Tetragonal CoPt3Ni2Si3 from first principles

The starting structure is that of NiSi2 (Fm-3m), with 1/2 of the Si replaced by Pt and 1/3 of the Ni replaced by Co in one ordered arrangement.

We optimised the atoms and lattice with plane-wave r2SCAN in VASP, keeping the symmetry. We then ran TPSS (VASP) on the result. For comparison we relaxed it with PBEsol (VASP).

Computing times, on virtual CPUs of a shared Intel Xeon server
Method | k-points | One run
r2SCAN (VASP) | 8×8×8 | not given
r2SCAN (GPAW) | 8×8×8 | 56 min on 8 CPUs
PBEsol (VASP) | 8×8×8 | not given
TPSS (VASP) | 8×8×8 | not given
One run is the wall time to compute the 9-atom cell from scratch, at fixed geometry with those k-points, plus any analysis of its bands, orbitals and charges, which differs between methods.

A machine-learned potential finds that this structure, once disturbed, distorts and gains at least 263 meV per atom. r2SCAN tends to overstate a metal's moments. The density of states is a broadened average over interpolated bands, and can be 20% or more from the value at the Fermi level itself. The spins were started parallel, and another order may lie lower.

data_CoPt3Ni2Si3
_symmetry_space_group_name_H-M 'I-4m2'
_symmetry_Int_Tables_number 119
_cell_length_a 3.947
_cell_length_b 3.947
_cell_length_c 16.644
_cell_angle_alpha 90
_cell_angle_beta 90
_cell_angle_gamma 90
loop_
_atom_site_label
_atom_site_fract_x
_atom_site_fract_y
_atom_site_fract_z
Si1 0 0.5 0.25
Si2 0.5 0 0.0857
Co1 0 0 0
Ni1 0 0 0.334
Pt1 0 0.5 0.0816
Pt2 0.5 0 0.25

Property | r2SCAN | PBEsol | TPSS
Formation energy (eV/atom) | −0.145 | −0.199 | n/a
Spin moment per atom (μB) | 0.16 | 0.02 | 0.07
Volume per atom (Å³) | 14.40 | 14.17 | n/a
Density of states at E_F (states/eV per atom) | 0.68 | 0.74 | 0.73

It has no band gap in r2SCAN, and the states at the Fermi level are mainly Pt d, Co d and Ni d. The machine-learned potential SevenNet-l3i5 has no result, as it relaxes the crystal to another structure.